Relaxed structures: TiPtSi

Biaxial strain was applied to TiPtSi in the (001) plane. Positive strain is tensile. Indices refer to the conventional cell of the ordered crystal (F-43m). The atoms and the rest of the lattice relaxed, so that the only stress is the imposed one.

TiPtSi (F-43m), -0.5% biaxial strain in the (001) plane, relaxed in r2SCAN (VASP):
{"group": "I-4m2", "cell": {"a": 4.13, "c": 5.904}, "sites": [["Pt", "2d", 0, 0.5, 0.75], ["Si", "2b", 0, 0, 0.5], ["Ti", "2a", 0, 0, 0]]}

TiPtSi (F-43m), -0.5% biaxial strain in the (001) plane, relaxed in PBEsol (VASP):
{"group": "I-4m2", "cell": {"a": 4.108, "c": 5.875}, "sites": [["Pt", "2d", 0, 0.5, 0.75], ["Si", "2b", 0, 0, 0.5], ["Ti", "2a", 0, 0, 0]]}

TiPtSi (F-43m), -0.5% biaxial strain in the (001) plane, relaxed in AM05 (Quantum ESPRESSO):
{"group": "I-4m2", "cell": {"a": 4.104, "c": 5.869}, "sites": [["Pt", "2d", 0, 0.5, 0.75], ["Si", "2b", 0, 0, 0.5], ["Ti", "2a", 0, 0, 0]]}

TiPtSi (F-43m), +0.5% biaxial strain in the (001) plane, relaxed in r2SCAN (VASP):
{"group": "I-4m2", "cell": {"a": 4.172, "c": 5.837}, "sites": [["Pt", "2d", 0, 0.5, 0.75], ["Si", "2b", 0, 0, 0.5], ["Ti", "2a", 0, 0, 0]]}

TiPtSi (F-43m), +0.5% biaxial strain in the (001) plane, relaxed in PBEsol (VASP):
{"group": "I-4m2", "cell": {"a": 4.15, "c": 5.805}, "sites": [["Pt", "2d", 0, 0.5, 0.75], ["Si", "2b", 0, 0, 0.5], ["Ti", "2a", 0, 0, 0]]}

TiPtSi (F-43m), +0.5% biaxial strain in the (001) plane, relaxed in AM05 (Quantum ESPRESSO):
{"group": "I-4m2", "cell": {"a": 4.146, "c": 5.799}, "sites": [["Pt", "2d", 0, 0.5, 0.75], ["Si", "2b", 0, 0, 0.5], ["Ti", "2a", 0, 0, 0]]}

TiPtSi (F-43m), +1% biaxial strain in the (001) plane, relaxed in r2SCAN (VASP):
{"group": "I-4m2", "cell": {"a": 4.192, "c": 5.804}, "sites": [["Pt", "2c", 0, 0.5, 0.25], ["Si", "2b", 0, 0, 0.5], ["Ti", "2a", 0, 0, 0]]}

TiPtSi (F-43m), +1% biaxial strain in the (001) plane, relaxed in PBEsol (VASP):
{"group": "I-4m2", "cell": {"a": 4.17, "c": 5.772}, "sites": [["Pt", "2d", 0, 0.5, 0.75], ["Si", "2b", 0, 0, 0.5], ["Ti", "2a", 0, 0, 0]]}

TiPtSi (F-43m), +1% biaxial strain in the (001) plane, relaxed in AM05 (Quantum ESPRESSO):
{"group": "I-4m2", "cell": {"a": 4.166, "c": 5.766}, "sites": [["Pt", "2d", 0, 0.5, 0.75], ["Si", "2b", 0, 0, 0.5], ["Ti", "2a", 0, 0, 0]]}

TiPtSi (F-43m), +1% biaxial strain in the (001) plane, other dimensions held, relaxed in r2SCAN (VASP):
{"group": "I-4m2", "cell": {"a": 4.192, "c": 5.87}, "sites": [["Pt", "2c", 0, 0.5, 0.25], ["Si", "2b", 0, 0, 0.5], ["Ti", "2a", 0, 0, 0]]}

TiPtSi (F-43m), +1% biaxial strain in the (001) plane, other dimensions held, relaxed in PBEsol (VASP):
{"group": "I-4m2", "cell": {"a": 4.17, "c": 5.839}, "sites": [["Pt", "2d", 0, 0.5, 0.75], ["Si", "2b", 0, 0, 0.5], ["Ti", "2a", 0, 0, 0]]}

TiPtSi (F-43m), +1% biaxial strain in the (001) plane, other dimensions held, relaxed in AM05 (Quantum ESPRESSO):
{"group": "I-4m2", "cell": {"a": 4.166, "c": 5.834}, "sites": [["Pt", "2d", 0, 0.5, 0.75], ["Si", "2b", 0, 0, 0.5], ["Ti", "2a", 0, 0, 0]]}
